Relaxed structures: NaCuS

In NaCuS, a fraction x of the Na atoms was replaced by Li. Every composition used one cell of 12 atoms with 4 of these sites, and the atoms and the lattice relaxed.

NaCuS (P63/mmc), relaxed in r2SCAN+D3(BJ) (our DFT code):
{"group": "P6_3/mmc", "cell": {"a": 3.88, "c": 7.849}, "sites": [["Cu", "2d", "1/3", "2/3", 0.75], ["Na", "2a", 0, 0, 0], ["S", "2c", "1/3", "2/3", 0.25]]}

NaCuS (P63/mmc), relaxed in HSE12s (our DFT code):
{"group": "P6_3/mmc", "cell": {"a": 3.956, "c": 7.976}, "sites": [["Cu", "2d", "1/3", "2/3", 0.75], ["Na", "2a", 0, 0, 0], ["S", "2c", "1/3", "2/3", 0.25]]}

Na3LiCu4S4 (C2/m), relaxed in PBEsol (our DFT code):
{"group": "C2/m", "cell": {"a": 17.021, "b": 3.853, "c": 6.69, "beta": 112.98}, "sites": [["Cu", "4i", 0.1173, 0.5, 0.2829], ["Cu", "4i", 0.1194, 0, 0.7893], ["Li", "2a", 0, 0, 0], ["Na", "2d", 0, 0.5, 0.5], ["Na", "4i", 0.2497, 0, 0.2524], ["S", "4i", 0.1181, 0.5, 0.9537], ["S", "4i", 0.1221, 0, 0.456]]}

Na3LiCu4S4 (C2/m), relaxed in r2SCAN (our DFT code):
{"group": "C2/m", "cell": {"a": 16.971, "b": 3.883, "c": 6.742, "beta": 113.26}, "sites": [["Cu", "4i", 0.118, 0.5, 0.2836], ["Cu", "4i", 0.12, 0, 0.7897], ["Li", "2a", 0, 0, 0], ["Na", "2d", 0, 0.5, 0.5], ["Na", "4i", 0.2498, 0, 0.2524], ["S", "4i", 0.119, 0.5, 0.9545], ["S", "4i", 0.1225, 0, 0.4563]]}

Na3LiCu4S4 (C2/m), relaxed in r2SCAN+D3(BJ) (our DFT code):
{"group": "C2/m", "cell": {"a": 16.562, "b": 3.867, "c": 6.712, "beta": 113.84}, "sites": [["Cu", "4i", 0.1173, 0.5, 0.2823], ["Cu", "4i", 0.1198, 0, 0.7892], ["Li", "2a", 0, 0, 0], ["Na", "2d", 0, 0.5, 0.5], ["Na", "4i", 0.2497, 0, 0.2522], ["S", "4i", 0.1191, 0.5, 0.9543], ["S", "4i", 0.1223, 0, 0.4556]]}

Na3LiCu4S4 (C2/m), relaxed in HSE12s (our DFT code):
{"group": "C2/m", "cell": {"a": 16.819, "b": 3.938, "c": 6.847, "beta": 113.88}, "sites": [["Cu", "4i", 0.1166, 0.5, 0.2824], ["Cu", "4i", 0.1192, 0, 0.7892], ["Li", "2a", 0, 0, 0], ["Na", "2d", 0, 0.5, 0.5], ["Na", "4i", 0.2495, 0, 0.2538], ["S", "4i", 0.1181, 0.5, 0.9544], ["S", "4i", 0.1224, 0, 0.4566]]}

NaLiCu2S2 (Imm2), relaxed in PBEsol (our DFT code):
{"group": "Imm2", "cell": {"a": 3.824, "b": 15.113, "c": 6.701}, "sites": [["Cu", "2a", 0, 0, 0.6643], ["Cu", "2b", 0, 0.5, 0.6731], ["Cu", "4d", 0, 0.2475, 0.326], ["Li", "4d", 0, 0.3766, 0.0155], ["Na", "4d", 0, 0.1257, 0.9978], ["S", "2a", 0, 0, 0.3376], ["S", "2b", 0, 0.5, 0.3348], ["S", "4d", 0, 0.2418, 0.6558]]}

NaLiCu2S2 (Imm2), relaxed in r2SCAN (our DFT code):
{"group": "Imm2", "cell": {"a": 3.85, "b": 15.126, "c": 6.757}, "sites": [["Cu", "2a", 0, 0, 0.336], ["Cu", "2b", 0, 0.5, 0.3268], ["Cu", "4d", 0, 0.2476, 0.6751], ["Li", "4d", 0, 0.3768, 0.9813], ["Na", "4d", 0, 0.1257, 0.0025], ["S", "2a", 0, 0, 0.6625], ["S", "2b", 0, 0.5, 0.6652], ["S", "4d", 0, 0.2413, 0.3459]]}

NaLiCu2S2 (Imm2), relaxed in r2SCAN+D3(BJ) (our DFT code):
{"group": "Imm2", "cell": {"a": 3.838, "b": 14.652, "c": 6.725}, "sites": [["Cu", "2a", 0, 0, 0.337], ["Cu", "2b", 0, 0.5, 0.3276], ["Cu", "4d", 0, 0.2464, 0.6726], ["Li", "4d", 0, 0.3765, 0.9841], ["Na", "4d", 0, 0.1257, 0.0033], ["S", "2a", 0, 0, 0.6634], ["S", "2b", 0, 0.5, 0.6667], ["S", "4d", 0, 0.2429, 0.3427]]}

NaLiCu2S2 (Imm2), relaxed in HSE12s (our DFT code):
{"group": "Imm2", "cell": {"a": 3.89, "b": 14.923, "c": 6.88}, "sites": [["Cu", "2a", 0, 0, 0.6625], ["Cu", "2b", 0, 0.5, 0.6732], ["Cu", "4d", 0, 0.2459, 0.3223], ["Li", "4d", 0, 0.3778, 0.0297], ["Na", "4d", 0, 0.1262, 0.9948], ["S", "2a", 0, 0, 0.3371], ["S", "2b", 0, 0.5, 0.3343], ["S", "4d", 0, 0.2381, 0.6497]]}

NaLiCu2S2 (Imm2), relaxed in optB88-vdW (CP2K):
{"group": "Imm2", "cell": {"a": 3.898, "b": 15.311, "c": 6.878}, "sites": [["Cu", "2a", 0, 0, 0.3313], ["Cu", "2b", 0, 0.5, 0.3215], ["Cu", "4d", 0, 0.2478, 0.6804], ["Li", "4d", 0, 0.3776, 0.982], ["Na", "4d", 0, 0.1261, 0.0007], ["S", "2a", 0, 0, 0.6572], ["S", "2b", 0, 0.5, 0.6594], ["S", "4d", 0, 0.2389, 0.3523]]}

NaLi3Cu4S4 (C2/m), relaxed in PBEsol (our DFT code):
{"group": "C2/m", "cell": {"a": 15.689, "b": 3.825, "c": 6.675, "beta": 114.7}, "sites": [["Cu", "4i", 0.1315, 0, 0.4659], ["Cu", "4i", 0.141, 0.5, 0.9707], ["Li", "2d", 0, 0.5, 0.5], ["Li", "4i", 0.2476, 0.5, 0.7329], ["Na", "2a", 0, 0, 0], ["S", "4i", 0.1291, 0, 0.7925], ["S", "4i", 0.1331, 0.5, 0.298]]}

NaLi3Cu4S4 (C2/m), relaxed in r2SCAN (our DFT code):
{"group": "C2/m", "cell": {"a": 15.837, "b": 3.842, "c": 6.737, "beta": 114.65}, "sites": [["Cu", "4i", 0.1306, 0.5, 0.9626], ["Cu", "4i", 0.1388, 0, 0.4661], ["Li", "2a", 0, 0, 0], ["Li", "4i", 0.2472, 0, 0.2308], ["Na", "2d", 0, 0.5, 0.5], ["S", "4i", 0.1273, 0.5, 0.2873], ["S", "4i", 0.1332, 0, 0.7947]]}

NaLi3Cu4S4 (C2/m), relaxed in HSE12s (our DFT code) (doubtful: this method may have relaxed the cell to another structure than the given one):
{"group": "C2/m", "cell": {"a": 14.936, "b": 3.867, "c": 6.916, "beta": 114.25}, "sites": [["Cu", "4i", 0.1201, 0.5, 0.9546], ["Cu", "4i", 0.1786, 0, 0.5014], ["Li", "2a", 0, 0, 0], ["Li", "4i", 0.2392, 0, 0.1845], ["Na", "2d", 0, 0.5, 0.5], ["S", "4i", 0.1309, 0, 0.7915], ["S", "4i", 0.1314, 0.5, 0.289]]}

LiCuS (Cmcm), relaxed in HSE06 (our DFT code):
{"group": "Cmcm", "cell": {"a": 3.89, "b": 6.736, "c": 6.8}, "sites": [["Cu", "4c", 0, 0.3332, 0.25], ["Li", "4a", 0, 0, 0], ["S", "4c", 0, 0.3334, 0.75]]}

LiCuS (Cmcm), relaxed in r2SCAN (our DFT code):
{"group": "Cmcm", "cell": {"a": 3.853, "b": 6.67, "c": 6.9}, "sites": [["Cu", "4c", 0, 0.3336, 0.25], ["Li", "4a", 0, 0, 0], ["S", "4c", 0, 0.333, 0.75]]}

LiCuS (Cmcm), relaxed in r2SCAN+D3(BJ) (our DFT code):
{"group": "Cmcm", "cell": {"a": 3.837, "b": 6.643, "c": 6.67}, "sites": [["Cu", "4c", 0, 0.3334, 0.25], ["Li", "4a", 0, 0, 0], ["S", "4c", 0, 0.3333, 0.75]]}

LiCuS (Cmcm), relaxed in HSE12s (our DFT code):
{"group": "Cmcm", "cell": {"a": 3.906, "b": 6.763, "c": 6.751}, "sites": [["Cu", "4c", 0, 0.3332, 0.25], ["Li", "4a", 0, 0, 0], ["S", "4c", 0, 0.3334, 0.75]]}
